Relaxed structures: ZnHfO3

In ZnHfO3, every Zn atom was replaced by Mg or Cd. Each began in the structure of ZnHfO3, and the atoms and the lattice relaxed within its symmetry.

MgHfO3 (R3c), relaxed in PBEsol (VASP):
{"group": "R3c", "cell": {"a": 5.25, "c": 14.137}, "sites": [["Hf", "6a", 0, 0, 0.4966], ["Mg", "6a", 0, 0, 0.2074], ["O", "18b", 0.0085, 0.3053, 0.0991]]}

CdHfO3 (R3c), relaxed in PBEsol (VASP):
{"group": "R3c", "cell": {"a": 5.522, "c": 14.327}, "sites": [["Cd", "6a", 0, 0, 0.274], ["Hf", "6a", 0, 0, 0.0006], ["O", "18b", 0.0652, 0.3444, 0.5747]]}

CdHfO3 (R3c), relaxed in PBE (CP2K):
{"group": "R3c", "cell": {"a": 5.576, "c": 14.422}, "sites": [["Cd", "6a", 0, 0, 0.2718], ["Hf", "6a", 0, 0, 0.0007], ["O", "18b", 0.0677, 0.3425, 0.5754]]}

CdHfO3 (R3c), held on the lattice of ZnHfO3, relaxed in PBEsol (VASP):
{"group": "R3c", "cell": {"a": 5.264, "c": 14.271}, "sites": [["Cd", "6a", 0, 0, 0.2758], ["Hf", "6a", 0, 0, 0.0011], ["O", "18b", 0.0652, 0.348, 0.5739]]}

CdHfO3 (R3c), held on the lattice of ZnHfO3, relaxed in PBE (CP2K):
{"group": "R3c", "cell": {"a": 5.321, "c": 14.403}, "sites": [["Cd", "6a", 0, 0, 0.2262], ["Hf", "6a", 0, 0, 0.4993], ["O", "18b", 0.0118, 0.401, 0.7586]]}
